Relaxed structures: Ce2Ni2Sn

Films of Ce2Ni2Sn with (001) faces were cut to different thicknesses. Each has the bulk's composition, and bare surfaces. The in-plane lattice was held at the bulk's, and all atoms relaxed.

Ce2Ni2Sn (Immm), spin-polarized, relaxed in PBEsol:
{"group": "Immm", "cell": {"a": 4.386, "b": 5.764, "c": 7.711}, "sites": [["Ce", "4i", 0, 0, 0.3029], ["Ni", "4g", 0, 0.2853, 0], ["Sn", "2b", 0, 0.5, 0.5]]}

The (001) surface of Ce2Ni2Sn (Immm), 3.9 Å film, spin-polarized, relaxed in PBEsol:
5
Lattice="5.7638 0 0 0 4.3864 0 0 0 16.0399" pbc="T T F"
Ce 0 0 6.605
Sn 2.882 0 8.02
Ni 1.23 2.193 8.02
Ni 4.534 2.193 8.02
Ce 0 0 9.435

The (001) surface of Ce2Ni2Sn (Immm), 7.7 Å film, spin-polarized, relaxed in PBEsol:
10
Lattice="5.7638 0 0 0 4.3864 0 0 0 19.8956" pbc="T T F"
Ce 0 0 6.642
Sn 2.882 0 7.866
Ni 1.234 2.193 7.99
Ni 4.53 2.193 7.99
Ce 0 0 9.606
Ce 2.882 2.193 10.289
Ni 1.648 0 11.906
Ni 4.116 0 11.906
Sn 0 2.193 12.03
Ce 2.882 2.193 13.254
